Relaxed structures: Sc4MgZnS8

One point defect at a time was put into Sc4MgZnS8: S vacancy (next to 1 Mg and 3 Sc); Zn-on-Sc antisite; Zn interstitial. The perfect cell has 28 atoms. Its lattice was held, and the atoms relaxed.

A neutral S vacancy (next to 1 Mg and 3 Sc) in Sc4MgZnS8 (F-43m), 28-atom cell, spin-polarized, relaxed in PBEsol (Quantum ESPRESSO):
27
Lattice="5.2412 0 5.2412 5.2412 0 -5.2412 0 10.4825 0" pbc="T T T"
S 6.406 4.085 -3.971
S 3.875 1.372 -3.875
Sc 3.887 3.894 -3.887
S 6.578 9.133 -3.861
Mg 2.969 7.519 -2.969
Mg 7.837 2.666 -2.596
S 6.601 6.61 -1.359
Sc 3.903 1.271 -1.296
S 1.333 1.401 -1.333
S 3.854 3.902 -1.342
Sc 1.276 3.987 -1.276
S 9.103 9.133 -1.337
S 3.97 9.205 -1.263
Sc 6.516 9.186 -1.274
S 6.446 1.246 -1.204
S 9.213 4.085 -1.165
S 1.242 6.532 -1.242
Zn 0.005 0.002 -0.005
Zn 5.254 5.234 -0.013
S 3.991 1.231 1.251
Sc 6.537 1.271 1.338
Sc 1.351 6.602 1.29
Sc 3.953 9.176 1.288
S 6.505 9.205 1.271
S 6.584 3.902 1.387
S 3.88 6.594 1.361
Sc 3.951 6.602 3.89

A neutral Zn-on-Sc antisite in Sc4MgZnS8 (F-43m), 28-atom cell, relaxed in PBEsol (Quantum ESPRESSO):
28
Lattice="5.2412 0 5.2412 5.2412 0 -5.2412 0 10.4825 0" pbc="T T T"
S 4.012 6.477 -4.012
S 3.883 1.351 -3.883
Sc 3.932 3.932 -3.932
Mg 7.856 2.659 -2.615
Mg 2.597 7.845 -2.597
S 1.359 1.383 -1.359
S 3.861 3.886 -1.359
S 6.599 6.592 -1.358
Sc 3.912 1.324 -1.305
Zn 1.31 3.938 -1.31
Sc 6.553 9.169 -1.312
S 6.466 1.228 -1.225
S 1.227 6.434 -1.227
S 4.014 9.259 -1.227
Zn 0.024 0.027 -0.024
Zn 5.24 5.203 0.001
S 4.004 1.227 1.237
S 1.225 4.009 1.189
S 6.468 9.259 1.227
Sc 6.546 1.324 1.329
Sc 1.314 6.537 1.291
Sc 3.929 9.172 1.313
S 6.6 3.886 1.38
S 3.891 6.601 1.35
S 1.355 9.123 1.355
Sc 3.95 6.537 3.927
S 3.886 9.123 3.886
S 4.053 4.009 4.016

A neutral Zn interstitial in Sc4MgZnS8 (F-43m), 28-atom cell, relaxed in PBEsol (Quantum ESPRESSO):
29
Lattice="5.2412 0 5.2412 5.2412 0 -5.2412 0 10.4825 0" pbc="T T T"
S 3.978 1.312 -3.978
Sc 3.975 3.845 -3.975
S 4.003 6.387 -4.003
Sc 6.515 6.515 -3.96
Mg 2.628 7.838 -2.628
S 1.422 1.305 -1.422
Sc 3.978 1.273 -1.449
S 6.606 1.296 -1.365
Sc 1.355 3.842 -1.355
S 3.971 3.877 -1.373
Mg 6.596 3.892 -1.354
Sc 6.611 9.157 -1.37
S 1.253 6.383 -1.253
S 6.583 6.503 -1.342
Sc 9.201 6.515 -1.274
S 4.076 9.22 -1.284
Zn 0.076 10.415 -0.076
Zn 5.076 5.373 0.165
S 4.154 1.189 1.087
S 6.525 9.22 1.165
Sc 6.69 1.273 1.264
S 1.339 3.893 1.269
S 6.614 3.877 1.27
S 1.397 9.075 1.315
Sc 3.972 9.157 1.27
S 3.807 6.625 1.434
Zn 2.868 2.393 2.374
S 3.926 9.075 3.844
S 3.972 3.893 3.902
